Relaxed structures: NbWMo2C2

One point defect at a time was put into NbWMo2C2: Mo vacancy (site 1 of 2); H interstitial. The perfect cell has 24 atoms. Its lattice was held, and the atoms relaxed.

NbWMo2C2 (P21), relaxed in r2SCAN+rVV10:
{"group": "P2_1", "cell": {"a": 5.233, "b": 4.776, "c": 6.095, "beta": 90.15}, "sites": [["C", "2a", 0.2502, 0.5068, 0.3744], ["C", "2a", 0.2589, 0.9972, 0.871], ["Mo", "2a", 0.0865, 0.2535, 0.6249], ["Mo", "2a", 0.4215, 0.7437, 0.6272], ["Nb", "2a", 0.0779, 0.2413, 0.1305], ["W", "2a", 0.4238, 0.7576, 0.1345]]}

A neutral Mo vacancy (site 1 of 2) in NbWMo2C2 (P21), 24-atom cell, relaxed in r2SCAN:
23
Lattice="-5.2438 4.7849 0.007 5.2438 4.7849 -0.007 0.0081 -4.7849 -6.1061" pbc="T T T"
C 3.864 0.008 -5.363
Nb 0.413 -1.239 -5.297
C -1.355 -0.01 -5.303
W -3.014 1.225 -5.267
W 2.192 1.274 -5.298
Nb 0.391 3.55 -5.272
Mo -0.426 5.988 -3.863
C 1.325 0.004 -3.804
Mo -0.423 1.264 -3.819
Mo -2.179 3.56 -3.839
Mo 2.971 3.572 -3.835
C 1.334 4.885 -3.746
Mo 2.216 1.148 -2.282
C -1.298 2.439 -2.326
C 3.943 2.407 -2.334
Mo 0.492 3.653 -2.269
Mo 0.445 -1.166 -2.221
Nb -0.449 1.16 -0.87
C 1.333 2.345 -0.785
W 3.07 3.487 -0.764
W -2.205 3.585 -0.838
Nb -0.38 5.949 -0.81
C 1.357 7.159 -0.809

A neutral Mo vacancy (site 1 of 2) in NbWMo2C2 (P21), 24-atom cell, relaxed in PBEsol:
23
Lattice="-5.2139 4.7658 0.0063 5.2139 4.7658 -0.0063 0.0074 -4.7658 -6.0626" pbc="T T T"
Nb 0.414 -1.231 -5.265
C -1.342 -0.009 -5.271
C 3.853 0.007 -5.318
W 2.179 1.262 -5.267
W -3.004 1.215 -5.238
Nb 0.399 3.541 -5.24
C 1.318 0.002 -3.773
Mo -0.42 1.247 -3.791
Mo -2.164 3.556 -3.803
Mo 2.96 3.569 -3.803
Mo -0.425 5.961 -3.829
C 1.331 4.873 -3.7
Mo 2.203 1.155 -2.27
C -1.312 2.405 -2.314
C 3.919 2.402 -2.318
Mo 0.473 3.618 -2.265
Mo 0.443 -1.167 -2.212
Nb -0.448 1.155 -0.856
C 1.321 2.344 -0.782
W 3.05 3.486 -0.753
W -2.188 3.576 -0.826
Nb -0.382 5.93 -0.801
C 1.353 7.124 -0.81

A neutral Mo vacancy (site 1 of 2) in NbWMo2C2 (P21), 24-atom cell, relaxed in r2SCAN+rVV10:
23
Lattice="-5.2334 4.7762 0.007 5.2334 4.7762 -0.007 0.0081 -4.7762 -6.0948" pbc="T T T"
C 3.858 0.007 -5.35
Nb 0.411 -1.239 -5.288
C -1.351 -0.009 -5.293
W -3.009 1.225 -5.258
W 2.189 1.271 -5.29
Nb 0.394 3.544 -5.264
Mo -0.425 5.979 -3.855
C 1.322 0.004 -3.799
Mo -0.422 1.261 -3.813
Mo -2.176 3.552 -3.831
Mo 2.966 3.568 -3.825
C 1.334 4.882 -3.733
Mo 2.211 1.146 -2.278
C -1.301 2.43 -2.321
C 3.935 2.402 -2.327
Mo 0.488 3.646 -2.266
Mo 0.445 -1.165 -2.219
Nb -0.451 1.155 -0.868
C 1.329 2.341 -0.785
W 3.063 3.485 -0.762
W -2.201 3.582 -0.835
Nb -0.378 5.937 -0.809
C 1.357 7.142 -0.814

A neutral H interstitial in NbWMo2C2 (P21), 24-atom cell, relaxed in r2SCAN:
25
Lattice="-5.2438 4.7849 0.007 5.2438 4.7849 -0.007 0.0081 -4.7849 -6.1061" pbc="T T T"
Nb 0.406 -1.239 -5.319
C -1.355 -0.011 -5.318
C 3.894 -0.021 -5.321
W -3.01 1.239 -5.285
W 2.225 1.202 -5.295
Nb 0.42 3.564 -5.312
C 1.317 -0.018 -3.821
Mo -0.448 1.197 -3.805
H 1.341 2.386 -3.803
Mo -2.202 3.544 -3.827
Mo 3.036 3.586 -3.815
C 1.31 4.87 -3.822
Mo -0.461 6.01 -3.819
Mo 0.454 -1.182 -2.283
Mo -3.031 1.168 -2.264
Mo 2.213 1.165 -2.292
C -1.311 2.424 -2.279
C 3.935 2.426 -2.288
Mo 0.46 3.602 -2.303
Nb -0.409 1.155 -0.793
C 1.359 2.377 -0.795
W -2.222 3.617 -0.814
W 3.021 3.621 -0.821
Nb -0.412 5.947 -0.79
C 1.359 7.163 -0.781

A neutral H interstitial in NbWMo2C2 (P21), 24-atom cell, relaxed in PBEsol:
25
Lattice="-5.2139 4.7658 0.0063 5.2139 4.7658 -0.0063 0.0074 -4.7658 -6.0626" pbc="T T T"
Nb 0.408 -1.232 -5.283
C -1.342 -0.011 -5.281
C 3.876 -0.019 -5.282
W -2.998 1.232 -5.254
W 2.207 1.199 -5.265
Nb 0.42 3.552 -5.279
C 1.309 -0.013 -3.787
Mo -0.444 1.188 -3.778
H 1.322 2.374 -3.773
Mo -2.191 3.538 -3.798
Mo 3.018 3.573 -3.788
C 1.303 4.84 -3.789
Mo -0.454 5.979 -3.79
Mo 0.449 -1.182 -2.268
Mo -3.013 1.169 -2.251
Mo 2.202 1.165 -2.275
C -1.303 2.411 -2.27
C 3.913 2.414 -2.278
Mo 0.454 3.582 -2.286
Nb -0.41 1.154 -0.784
C 1.347 2.368 -0.788
W -2.204 3.603 -0.803
W 3.009 3.606 -0.809
Nb -0.412 5.925 -0.782
C 1.346 7.136 -0.777

A neutral H interstitial in NbWMo2C2 (P21), 24-atom cell, relaxed in r2SCAN+rVV10:
25
Lattice="-5.2334 4.7762 0.007 5.2334 4.7762 -0.007 0.0081 -4.7762 -6.0948" pbc="T T T"
Nb 0.405 -1.239 -5.309
C -1.351 -0.011 -5.308
C 3.887 -0.021 -5.311
W -3.004 1.238 -5.276
W 2.22 1.203 -5.286
Nb 0.419 3.556 -5.303
C 1.315 -0.017 -3.815
Mo -0.447 1.196 -3.798
H 1.335 2.381 -3.794
Mo -2.197 3.537 -3.82
Mo 3.03 3.578 -3.809
C 1.307 4.86 -3.816
Mo -0.46 6 -3.812
Mo 0.453 -1.179 -2.278
Mo -3.025 1.165 -2.26
Mo 2.209 1.161 -2.287
C -1.308 2.42 -2.274
C 3.927 2.421 -2.283
Mo 0.458 3.597 -2.298
Nb -0.408 1.151 -0.792
C 1.356 2.373 -0.795
W -2.217 3.613 -0.812
W 3.016 3.617 -0.82
Nb -0.411 5.934 -0.788
C 1.355 7.15 -0.781
